Relaxed structures: Y3ScO6

In Y3ScO6, every Sc atom was replaced by Al, La or Lu. Each began in the structure of Y3ScO6, and the atoms and the lattice relaxed within its symmetry.

Y3ScO6 (R3), relaxed in PBE (GPAW):
{"group": "R3", "cell": {"a": 5.685, "c": 14.892}, "sites": [["O", "9b", 0.0074, 0.7173, 0.7471], ["O", "9b", 0.019, 0.3773, 0.917], ["Sc", "3a", 0, 0, 0.6466], ["Y", "3a", 0, 0, 0.1413], ["Y", "3a", 0, 0, 0.3587], ["Y", "3a", 0, 0, 0.8611]]}

Y3LaO6 (R3), relaxed in PBE (GPAW):
{"group": "R3", "cell": {"a": 5.903, "c": 15.267}, "sites": [["La", "3a", 0, 0, 0.3687], ["O", "9b", 0.008, 0.7037, 0.2463], ["O", "9b", 0.0295, 0.2975, 0.7492], ["Y", "3a", 0, 0, 0.1461], ["Y", "3a", 0, 0, 0.6414], ["Y", "3a", 0, 0, 0.8574]]}

Y3LuO6 (R3), held on the lattice of Y3ScO6, relaxed in PBE (GPAW):
{"group": "R3", "cell": {"a": 5.687, "c": 14.89}, "sites": [["Lu", "3a", 0, 0, 0.6428], ["O", "9b", 0.0018, 0.7098, 0.7494], ["O", "9b", 0.0069, 0.2983, 0.2498], ["Y", "3a", 0, 0, 0.1412], ["Y", "3a", 0, 0, 0.3588], ["Y", "3a", 0, 0, 0.8597]]}
